Crystal record: PbZnHgTe3 (Imm2)

This crystal was built from PbCdHgS3 (Imm2; itself made from CdS by substitution) by replacing S by Te, then replacing Cd by Zn.

How was it computed?
Structure relaxed by PBEsol in the program VASP. Also run on that structure: the hybrid HSE06@PBE (GPAW). Relaxed separately: the machine-learned potential PET-MAD-S 1.6.

Computing times, on virtual CPUs of a shared Intel Xeon (Granite Rapids) server
Method | k-points | One run
PBEsol (VASP) | 6×6×6 | not given
r2SCAN (our DFT code) | 6×6×6 | 2.6 min on 1 CPU
HSE06@PBE (GPAW) | 3×3×3 | not given
PET-MAD-S 1.6 | n/a | under 1 s on 1 CPU
One run is the wall time to compute the 6-atom cell from scratch, at fixed geometry with those k-points, plus any analysis of its bands, orbitals and charges, which differs between methods.

A machine-learned potential finds that this structure, once disturbed, distorts and gains at least 42 meV per atom. The HSE06@PBE k-mesh misses a band edge, which was reached by a step of 0.28 eV along the PBEsol bands. Spin-orbit coupling is left out of the properties listed below, though the crystal holds Hg, Pb and Te. In PBEsol, the conduction edge lies off the points of symmetry and was only roughly located, which at times puts the electron mass 10% or more off.

Where are the atoms?
The crystal is orthorhombic (Imm2). Its primitive cell in fractional coordinates:
a, b, c = 4.528, 4.559, 10.846 Å; α, β, γ = 102.13°, 77.95°, 90°
Te 0.2416 0.2584 0.5167
Te 0.607 0.893 0.7859
Te 0.9025 0.5975 0.195
Zn 0.6739 0.3261 0.6521
Hg 0.3214 0.6786 0.3573
Pb 0.0035 0.9965 0.993

Zn has 4 Te at 2.66 to 2.67 Å; Hg has 4 Te at 2.82 Å.

What does the calculation predict?
Band gap (eV): PBEsol gives 0.43, HSE06@PBE gives 0.91
Formation energy (eV/atom): PBEsol gives −0.167, PET-MAD-S 1.6 gives −0.321
Volume per atom (Å³): PBEsol gives 35.64, PET-MAD-S 1.6 gives 36.55
Harmonic-mean electron mass (m_e): PBEsol gives 0.196
Highest TO phonon at Γ (cm⁻¹): PET-MAD-S 1.6 gives 169

In PBEsol the gap is indirect; the valence edge is mainly Te p.

What is known of its stability?
At 0 K, local-orbital optB88-vdW in the program CP2K finds it unstable, with imaginary vibration at the zone centre (down to 49i cm⁻¹).